Relaxed structures: LiIrGa2

In LiIrGa2, one Ga atom in 16 was replaced by Si or Sn. All runs used one cell of 32 atoms, in which the atoms and the lattice relaxed.

Si substituting for Ga in LiIrGa2 (Fm-3m), 1 in 16, relaxed in PBEsol (VASP):
{"group": "F-43m", "cell": {"a": 12.019}, "sites": [["Ga", "4b", 0, 0, 0.5], ["Ga", "4c", 0.25, 0.25, 0.25], ["Ga", "4d", 0.25, 0.25, 0.75], ["Ga", "24f", 0, 0, 0.2515], ["Ga", "24g", 0.0012, 0.25, 0.25], ["Ir", "16e", 0.1192, 0.1192, 0.1192], ["Ir", "16e", 0.1253, 0.1253, 0.6253], ["Li", "16e", 0.1246, 0.1246, 0.8754], ["Li", "16e", 0.125, 0.125, 0.375], ["Si", "4a", 0, 0, 0]]}

Sn substituting for Ga in LiIrGa2 (Fm-3m), 1 in 16, relaxed in PBEsol (VASP):
{"group": "F-43m", "cell": {"a": 12.108}, "sites": [["Ga", "4b", 0, 0, 0.5], ["Ga", "4c", 0.25, 0.25, 0.25], ["Ga", "4d", 0.25, 0.25, 0.75], ["Ga", "24f", 0, 0, 0.2529], ["Ga", "24g", 0.0006, 0.25, 0.25], ["Ir", "16e", 0.1253, 0.1253, 0.6253], ["Ir", "16e", 0.1275, 0.1275, 0.1275], ["Li", "16e", 0.1258, 0.1258, 0.3742], ["Li", "16e", 0.1288, 0.1288, 0.8712], ["Sn", "4a", 0, 0, 0]]}
